Crystal record: Sr6GaP5 (P63/mcm)

This crystal was derived from Sr6GaN5 (P63/mcm) by replacing N by P.

How was it computed?
The geometry is from PBEsol (VASP, 520 eV cutoff) under symmetry constraints. Single-point runs followed with the hybrid HSE06@PBE (GPAW). Values from the machine-learned potential PET-OMAD-S follow a separate relaxation.

Computing times, on virtual CPUs of a shared server
Method | k-points | One run
PBEsol (VASP) | 3×3×1 | not given
HSE06@PBE (GPAW) | 2×2×1 | 3.4 min on 8 CPUs
PET-OMAD-S | n/a | under 1 s on 1 CPU
One run is the wall time to compute the 24-atom cell from scratch, at fixed geometry with those k-points, plus any analysis of its bands, orbitals and charges, which differs between methods.

The HSE06@PBE k-mesh misses a band edge, which was reached by a step of 0.16 eV along the PBEsol bands. The formation energy's elemental references include orthorhombic P.

Where are the atoms?
The crystal is hexagonal, P63/mcm (No. 193), with a = 7.592 Å, c = 14.871 Å. Its sites are P 6g (0, 0.2989, 1/4), 4d (1/3, 2/3, 0); Ga 2a (0, 0, 1/4); Sr 12k (0, 0.6146, 0.1235).

What is known of its stability?
At 0 K, PET-OMAD-S finds no imaginary vibration at the zone centre.

What does the calculation predict?
Band gap (eV): PBEsol gives 0.72, HSE06@PBE gives 1.40
Formation energy (eV/atom): PBEsol gives −1.021, PET-OMAD-S gives −1.026
Volume per atom (Å³): PBEsol gives 30.93, PET-OMAD-S gives 30.97
Bulk modulus (GPa): PET-OMAD-S gives 36
Harmonic-mean electron mass (m_e): PBEsol gives 0.324
Harmonic-mean hole mass (m_e): PBEsol gives 0.90

In PBEsol the gap is indirect; the valence edge is mainly P p.